Relaxed structures: In2Ga2SeTe3

In In2Ga2SeTe3, a fraction x of the Se atoms was replaced by S. Every composition used one cell of 16 atoms with 2 of these sites, and the atoms and the lattice relaxed.

In2Ga2SeTe3 (Cm), relaxed in PBEsol (GPAW):
{"group": "Cm", "cell": {"a": 7.211, "b": 4.191, "c": 13.758, "beta": 100.24}, "sites": [["Ga", "2a", 0.0011, 0.5, 0.5035], ["Ga", "2a", 0.2548, 0.5, 0.2632], ["In", "2a", 0.0014, 0, 0.0042], ["In", "2a", 0.2424, 0, 0.7285], ["Se", "2a", 0.3721, 0.5, 0.6168], ["Te", "2a", 0.1227, 0.5, 0.8696], ["Te", "2a", 0.1268, 0, 0.3789], ["Te", "2a", 0.3788, 0, 0.1353]]}

In2Ga2STe3 (Cm), relaxed in PBEsol (GPAW):
{"group": "Cm", "cell": {"a": 7.146, "b": 4.147, "c": 13.654, "beta": 100.27}, "sites": [["Ga", "2a", 0.0044, 0.5, 0.512], ["Ga", "2a", 0.2556, 0.5, 0.2654], ["In", "2a", 0.0002, 0, 0.0011], ["In", "2a", 0.2398, 0, 0.7206], ["S", "2a", 0.3729, 0.5, 0.6194], ["Te", "2a", 0.1212, 0.5, 0.8658], ["Te", "2a", 0.1278, 0, 0.3815], ["Te", "2a", 0.3781, 0, 0.1342]]}
